Relaxed structures: SbVO4

One point defect at a time was put into SbVO4: O vacancy (next to 1 Sb and 2 V); V-on-Sb antisite. The perfect cell has 24 atoms. Its lattice was held, and the atoms relaxed.

A neutral O vacancy (next to 1 Sb and 2 V) in SbVO4 (I41md), 24-atom cell, spin-polarized, relaxed in r2SCAN:
23
Lattice="0 0 -6.2117 6.5147 0 0 0 -6.5147 0" pbc="T T T"
V 0 -3.111 -6.198
Sb 0 -6.236 -4.882
O 1.287 -3.295 -4.69
O 5.228 -3.295 -4.69
O 2.026 -0.057 -4.71
O 4.489 -0.057 -4.71
V 3.257 -3.284 -4.647
O 0 -1.203 -3.267
Sb 0 -3.21 -3.176
O 0 -5.22 -3.09
O 3.257 -4.571 -3.117
O 3.257 -1.998 -3.106
V 3.257 -0.029 -3.098
O 1.249 -3.272 -1.593
Sb 3.257 -3.289 -1.62
O 5.266 -3.272 -1.593
V 0 -0.085 -1.63
O 1.958 -0.003 -1.543
O 4.557 -0.003 -1.543
O 3.257 -4.541 -0.064
O 3.257 -2.037 -0.07
O 0 -1.301 -0.066
Sb 3.257 -0.039 -0.048

A neutral O vacancy (next to 1 Sb and 2 V) in SbVO4 (I41md), 24-atom cell, spin-polarized, relaxed in PBEsol:
23
Lattice="0 0 -6.2132 6.5222 0 0 0 -6.5222 0" pbc="T T T"
V 0 -3.017 -6.19
Sb 0 -6.163 -4.853
O 1.301 -3.281 -4.875
O 5.221 -3.281 -4.875
V 3.261 -3.309 -4.659
O 2.034 -0.07 -4.671
O 4.488 -0.07 -4.671
O 0 -1.066 -3.28
O 3.261 -4.581 -3.172
Sb 0 -3.191 -3.146
O 3.261 -2.033 -3.142
V 3.261 -0.039 -3.105
O 0 -5.239 -3.04
V 0 -0.079 -1.701
Sb 3.261 -3.32 -1.582
O 1.962 -0.021 -1.584
O 4.561 -0.021 -1.584
O 1.251 -3.358 -1.415
O 5.271 -3.358 -1.415
O 0 -1.283 -0.135
O 3.261 -4.58 -0.012
O 3.261 -2.048 -0.027
Sb 3.261 -0.059 -0.034

A neutral V-on-Sb antisite in SbVO4 (I41md), 24-atom cell, spin-polarized, relaxed in r2SCAN:
24
Lattice="0 0 -6.2117 6.5147 0 0 0 -6.5147 0" pbc="T T T"
V 0 -3.257 -6.204
O 1.286 -3.257 -4.706
V 3.257 -3.257 -4.67
O 5.229 -3.257 -4.706
V 0 0 -4.742
O 1.973 0 -4.731
O 4.542 0 -4.731
O 0 -5.266 -3.152
Sb 0 -3.257 -3.177
O 0 -1.249 -3.152
O 3.257 -4.544 -3.139
O 3.257 -1.97 -3.139
V 3.257 0 -3.143
O 1.261 -3.257 -1.603
Sb 3.257 -3.257 -1.63
O 5.254 -3.257 -1.603
O 1.97 0 -1.574
O 4.545 0 -1.574
V 0 0 -1.548
O 0 -5.186 -0.054
O 3.257 -4.506 -0.07
O 3.257 -2.009 -0.07
O 0 -1.329 -0.054
Sb 3.257 0 -0.045

A neutral V-on-Sb antisite in SbVO4 (I41md), 24-atom cell, spin-polarized, relaxed in PBEsol:
24
Lattice="0 0 -6.2132 6.5222 0 0 0 -6.5222 0" pbc="T T T"
V 0 -3.261 -6.201
V 0 0 -4.778
O 1.301 -3.261 -4.744
V 3.261 -3.261 -4.656
O 5.221 -3.261 -4.744
O 1.978 0 -4.694
O 4.545 0 -4.694
O 0 -5.304 -3.163
O 3.261 -4.545 -3.177
Sb 0 -3.261 -3.184
O 3.261 -1.978 -3.177
O 0 -1.218 -3.163
V 3.261 0 -3.15
O 1.254 -3.261 -1.58
Sb 3.261 -3.261 -1.619
O 5.268 -3.261 -1.58
O 1.981 0 -1.608
O 4.541 0 -1.608
V 0 0 -1.513
O 0 -5.218 -0.052
O 0 -1.304 -0.052
O 3.261 -4.501 -0.03
O 3.261 -2.021 -0.03
Sb 3.261 0 -0.037
